Relaxed structures: CsRbCaH4

In CsRbCaH4, every Ca atom was replaced by Mg, Zn or Sr. Each began in the structure of CsRbCaH4, and the atoms and the lattice relaxed within its symmetry.

CsRbCaH4 (Cmcm), relaxed in PBEsol (VASP):
{"group": "Cmcm", "cell": {"a": 6.35, "b": 14.906, "c": 6.348}, "sites": [["Ca", "4c", 0, 0.2517, 0.75], ["Cs", "4c", 0, 0.1008, 0.25], ["H", "4c", 0, 0.1001, 0.75], ["H", "4c", 0, 0.4065, 0.75], ["H", "8d", 0.25, 0.25, 0], ["Rb", "4c", 0, 0.3956, 0.25]]}

CsRbCaH4 (Cmcm), relaxed in SCAN+rVV10 (VASP):
{"group": "Cmcm", "cell": {"a": 6.382, "b": 15.023, "c": 6.381}, "sites": [["Ca", "4c", 0, 0.2523, 0.75], ["Cs", "4c", 0, 0.0988, 0.25], ["H", "4c", 0, 0.1012, 0.75], ["H", "4c", 0, 0.4072, 0.75], ["H", "8d", 0.25, 0.25, 0], ["Rb", "4c", 0, 0.3951, 0.25]]}

CsRbCaH4 (Cmcm), relaxed in AM05 (SIESTA):
{"group": "Cmcm", "cell": {"a": 6.437, "b": 15.189, "c": 6.432}, "sites": [["Ca", "4c", 0, 0.2514, 0.75], ["Cs", "4c", 0, 0.101, 0.25], ["H", "4c", 0, 0.1016, 0.75], ["H", "4c", 0, 0.4043, 0.75], ["H", "8d", 0.25, 0.25, 0], ["Rb", "4c", 0, 0.3947, 0.25]]}

CsRbMgH4 (Cmcm), relaxed in r2SCAN (GPAW):
{"group": "Cmcm", "cell": {"a": 5.981, "b": 14.543, "c": 5.974}, "sites": [["Cs", "4c", 0, 0.0989, 0.25], ["H", "4c", 0, 0.1174, 0.75], ["H", "4c", 0, 0.3869, 0.75], ["H", "8d", 0.25, 0.25, 0], ["Mg", "4c", 0, 0.2507, 0.75], ["Rb", "4c", 0, 0.3883, 0.25]]}

CsRbMgH4 (Cmcm), relaxed in SCAN+rVV10 (VASP):
{"group": "Cmcm", "cell": {"a": 5.932, "b": 14.39, "c": 5.924}, "sites": [["Cs", "4c", 0, 0.0978, 0.25], ["H", "4c", 0, 0.1173, 0.75], ["H", "4c", 0, 0.3882, 0.75], ["H", "8d", 0.25, 0.25, 0], ["Mg", "4c", 0, 0.2511, 0.75], ["Rb", "4c", 0, 0.3896, 0.25]]}

CsRbZnH4 (Cmcm), unstable to distortion according to a learned potential, relaxed in r2SCAN (GPAW):
{"group": "Cmcm", "cell": {"a": 5.88, "b": 14.121, "c": 5.874}, "sites": [["Cs", "4c", 0, 0.1029, 0.25], ["H", "4c", 0, 0.1295, 0.75], ["H", "4c", 0, 0.3729, 0.75], ["H", "8d", 0.25, 0.25, 0], ["Rb", "4c", 0, 0.382, 0.25], ["Zn", "4c", 0, 0.2505, 0.75]]}

CsRbSrH4 (Cmcm), relaxed in r2SCAN (GPAW):
{"group": "Cmcm", "cell": {"a": 6.764, "b": 15.427, "c": 6.767}, "sites": [["Cs", "4c", 0, 0.3992, 0.25], ["H", "4c", 0, 0.0857, 0.75], ["H", "4c", 0, 0.4065, 0.75], ["H", "8d", 0.25, 0.25, 0], ["Rb", "4c", 0, 0.1026, 0.25], ["Sr", "4c", 0, 0.2478, 0.75]]}

CsRbSrH4 (Cmcm), relaxed in SCAN+rVV10 (VASP):
{"group": "Cmcm", "cell": {"a": 6.713, "b": 15.307, "c": 6.716}, "sites": [["Cs", "4c", 0, 0.1008, 0.25], ["H", "4c", 0, 0.0932, 0.75], ["H", "4c", 0, 0.415, 0.75], ["H", "8d", 0.25, 0.25, 0], ["Rb", "4c", 0, 0.3971, 0.25], ["Sr", "4c", 0, 0.2525, 0.75]]}

CsRbSrH4 (Cmcm), relaxed in AM05 (SIESTA):
{"group": "Cmcm", "cell": {"a": 6.786, "b": 15.464, "c": 6.79}, "sites": [["Cs", "4c", 0, 0.1011, 0.25], ["H", "4c", 0, 0.0933, 0.75], ["H", "4c", 0, 0.4131, 0.75], ["H", "8d", 0.25, 0.25, 0], ["Rb", "4c", 0, 0.3984, 0.25], ["Sr", "4c", 0, 0.2518, 0.75]]}

CsRbSrH4 (Cmcm), held on the lattice of CsRbCaH4, relaxed in PBEsol (VASP):
{"group": "Cmcm", "cell": {"a": 6.35, "b": 14.906, "c": 6.348}, "sites": [["Cs", "4c", 0, 0.1001, 0.25], ["H", "4c", 0, 0.0921, 0.75], ["H", "4c", 0, 0.4174, 0.75], ["H", "8d", 0.25, 0.25, 0], ["Rb", "4c", 0, 0.3985, 0.25], ["Sr", "4c", 0, 0.254, 0.75]]}

CsRbSrH4 (Cmcm), held on the lattice of CsRbCaH4, relaxed in r2SCAN (GPAW):
{"group": "Cmcm", "cell": {"a": 6.425, "b": 15.151, "c": 6.421}, "sites": [["Cs", "4c", 0, 0.0989, 0.25], ["H", "4c", 0, 0.0933, 0.75], ["H", "4c", 0, 0.4169, 0.75], ["H", "8d", 0.25, 0.25, 0], ["Rb", "4c", 0, 0.398, 0.25], ["Sr", "4c", 0, 0.2539, 0.75]]}

CsRbSrH4 (Cmcm), held on the lattice of CsRbCaH4, relaxed in SCAN+rVV10 (VASP):
{"group": "Cmcm", "cell": {"a": 6.382, "b": 15.021, "c": 6.381}, "sites": [["Cs", "4c", 0, 0.0985, 0.25], ["H", "4c", 0, 0.0934, 0.75], ["H", "4c", 0, 0.418, 0.75], ["H", "8d", 0.25, 0.25, 0], ["Rb", "4c", 0, 0.3974, 0.25], ["Sr", "4c", 0, 0.2545, 0.75]]}
